Crystal record: Ca2YTe3 (P-3m1)

Ca2YTe3 was derived from Ca2YS3 (P-3m1) by replacing S by Te.

Method
r2SCAN: meta-GGA DFT (our DFT code), gave the structure
HSE06: hybrid DFT (our DFT code), relaxed for itself
PBEsol: plane-wave DFT (our DFT code), relaxed for itself
MACE-MPA-0: machine-learned potential, relaxed for itself

Computing times, on virtual CPUs of a shared AMD EPYC server
Method | k-points | One run
r2SCAN (our DFT code) | 11×11×4 | 53 s on 1 CPU
r2SCAN (VASP) | 11×11×4 | not given
PBEsol (our DFT code) | 11×11×4 | 38 s on 1 CPU
TM (VASP) | 11×11×4 | not given
r2SCAN+D3(BJ)-ATM (our DFT code) | 11×11×4 | 64 s on 2 CPUs
HSE06 (our DFT code) | 9×9×3 | 41 s on 6 CPUs
HISS (our DFT code) | 9×9×3 | 31 s on 6 CPUs
MACE-MPA-0 | n/a | under 1 s on 1 CPU
One run is the wall time to compute the 6-atom cell from scratch, at fixed geometry with those k-points, plus any analysis of its bands, orbitals and charges, which differs between methods.

HSE06 tends to make a metal's bands too wide and its moments too large, so a GGA is often nearer to measurement. The density of states is a broadened average over interpolated bands, and can be 20% or more from the value at the Fermi level itself.

Structure
Trigonal, P-3m1 (No. 164), with a = 4.429 Å, c = 10.983 Å
Te 1b (0, 0, 1/2), 2d (2/3, 1/3, 0.1623)
Ca 2d (1/3, 2/3, 0.3322)
Y 1a (0, 0, 0)

Stability
At 0 K, PBEsol finds no imaginary vibration at the zone centre.

Properties
Property | Method and value
Formation energy (eV/atom) | r2SCAN gives −1.789, HSE06 gives −1.725, PBEsol gives −1.564, MACE-MPA-0 gives −1.561
Volume per atom (Å³) | r2SCAN gives 31.09, HSE06 gives 30.89, PBEsol gives 29.78, MACE-MPA-0 gives 31.28
Bulk modulus (GPa) | r2SCAN gives 47, HSE06 gives 47, PBEsol gives 49, MACE-MPA-0 gives 41
Density of states at E_F (states/eV per atom) | r2SCAN gives 0.28, HSE06 gives 0.25, PBEsol gives 0.27
Shear modulus (GPa) | r2SCAN gives 29, HSE06 gives 29, PBEsol gives 29, MACE-MPA-0 gives 25
Debye temperature from elasticity (K) | r2SCAN gives 257, HSE06 gives 253, PBEsol gives 252, MACE-MPA-0 gives 238
Highest phonon at Γ (cm⁻¹) | HSE06 gives 212, PBEsol gives 209, MACE-MPA-0 gives 173

It has no band gap in r2SCAN, and the states at the Fermi level are mainly Y d. It has none in HSE06 or HISS either.